Relaxed structures: TlCuTiTe3

Films of TlCuTiTe3 with (010) faces were cut to different thicknesses. Each has the bulk's composition, and bare surfaces. The in-plane lattice was held at the bulk's, and all atoms relaxed.

TlCuTiTe3 (P21/m), relaxed in r2SCAN:
{"group": "P2_1/m", "cell": {"a": 8.615, "b": 4.001, "c": 10.544, "beta": 112.87}, "sites": [["Cu", "2e", 0.421, 0.75, 0.9001], ["Te", "2e", 0.0458, 0.25, 0.3796], ["Te", "2e", 0.2511, 0.25, 0.9424], ["Te", "2e", 0.4208, 0.75, 0.6552], ["Ti", "2e", 0.2077, 0.25, 0.6756], ["Tl", "2e", 0.2195, 0.75, 0.2132]]}

The (010) surface of TlCuTiTe3 (P21/m), 3.9 Å film, relaxed in r2SCAN:
12
Lattice="10.5482 0.0622 0 -3.3948 7.9156 0 0 0 14.9381" pbc="T T F"
Te 4.417 0.848 5.864
Te 1.647 4.46 5.868
Te 8.677 1.91 6.693
Tl 4.737 5.837 6.792
Cu -0.599 4.073 6.936
Ti 0.857 6.49 7.272
Ti 6.296 1.488 7.666
Cu 7.752 3.905 8.002
Tl 2.416 2.141 8.146
Te -1.524 6.068 8.245
Te 5.507 3.518 9.07
Te 2.736 7.13 9.074

The (010) surface of TlCuTiTe3 (P21/m), 3.9 Å film, relaxed in PBEsol:
12
Lattice="10.2332 0.0047 0 -3.3363 7.8662 0 0 0 14.9381" pbc="T T F"
Te 4.312 0.817 5.824
Te 1.655 4.445 5.87
Te 8.502 1.81 6.798
Cu -0.577 4.067 6.932
Tl 4.612 5.809 6.903
Ti 0.795 6.452 7.245
Ti 6.102 1.419 7.693
Tl 2.285 2.062 8.035
Cu 7.474 3.804 8.006
Te -1.605 6.061 8.14
Te 5.242 3.426 9.068
Te 2.585 7.054 9.114

The (010) surface of TlCuTiTe3 (P21/m), 5.8 Å film, relaxed in r2SCAN:
18
Lattice="10.5482 0.0622 0 -3.3948 7.9156 0 0 0 16.8762" pbc="T T F"
Te 8.488 2.23 6.013
Tl 6.059 6.969 6.165
Te 3.915 0.223 6.282
Te 1.547 4.609 6.384
Ti 6.186 1.373 7.065
Cu -0.783 4.142 7.07
Tl 2.322 2.235 8.438
Cu 7.9 3.288 8.438
Te 5.334 3.52 8.438
Te -2.017 5.932 8.438
Ti 0.79 6.191 8.438
Te 3.63 7.094 8.438
Ti 6.186 1.373 9.811
Cu -0.783 4.142 9.806
Te 1.547 4.609 10.492
Te 3.915 0.223 10.594
Tl 6.059 6.969 10.711
Te 8.488 2.23 10.863

The (010) surface of TlCuTiTe3 (P21/m), 5.8 Å film, relaxed in PBEsol:
18
Lattice="10.2332 0.0047 0 -3.3363 7.8662 0 0 0 16.8762" pbc="T T F"
Te 8.239 2.168 6.026
Tl 5.854 6.917 6.198
Te 3.722 0.168 6.307
Te 1.566 4.589 6.41
Ti 5.955 1.325 7.083
Cu -0.749 4.12 7.084
Tl 2.215 2.171 8.438
Cu 7.65 3.166 8.438
Te 5.113 3.481 8.438
Te -2.036 5.859 8.438
Ti 0.745 6.132 8.438
Te 3.503 7.021 8.438
Ti 5.955 1.325 9.793
Cu -0.749 4.12 9.793
Te 1.566 4.589 10.466
Te 3.722 0.168 10.569
Tl 5.854 6.917 10.678
Te 8.239 2.168 10.85

The (010) surface of TlCuTiTe3 (P21/m), 7.8 Å film, relaxed in r2SCAN:
24
Lattice="10.5482 0.0622 0 -3.3948 7.9156 0 0 0 18.8143" pbc="T T F"
Te 8.436 2.266 6.001
Te 4.007 0.566 6.116
Te 1.534 4.631 6.147
Tl 5.814 6.912 6.428
Cu -0.839 4.274 6.833
Ti 6.18 1.534 7.195
Tl 1.34 1.84 7.725
Ti 0.79 6.33 7.987
Te -1.927 5.987 8.337
Cu 8.041 3.423 8.482
Te 3.469 7.396 8.62
Te 5.488 3.475 8.79
Te 1.665 4.503 10.024
Te 3.684 0.582 10.194
Cu -0.888 4.555 10.333
Te 9.081 1.991 10.478
Ti 6.363 1.648 10.827
Tl 5.813 6.138 11.089
Ti 0.973 6.444 11.619
Cu 7.992 3.704 11.981
Tl 1.339 1.066 12.386
Te 5.62 3.347 12.668
Te 3.146 7.412 12.699
Te -1.283 5.711 12.813

The (010) surface of TlCuTiTe3 (P21/m), 7.8 Å film, relaxed in PBEsol:
24
Lattice="10.2332 0.0047 0 -3.3363 7.8662 0 0 0 18.8143" pbc="T T F"
Te 8.219 2.174 6.08
Te 3.797 0.464 6.193
Te 1.607 4.554 6.33
Tl 5.572 6.824 6.472
Cu -0.778 4.218 6.947
Ti 5.948 1.46 7.24
Tl 1.207 1.772 7.793
Ti 0.734 6.25 8.108
Te -1.974 5.941 8.339
Cu 7.755 3.309 8.549
Te 5.217 3.455 8.726
Te 3.356 7.331 8.702
Te 3.541 0.539 10.112
Te 1.68 4.416 10.088
Cu -0.858 4.562 10.265
Te 8.871 1.93 10.476
Ti 6.162 1.621 10.706
Tl 5.69 6.098 11.022
Ti 0.949 6.411 11.575
Cu 7.674 3.653 11.867
Tl 1.325 1.047 12.342
Te 5.29 3.317 12.484
Te 3.1 7.407 12.621
Te -1.322 5.696 12.735
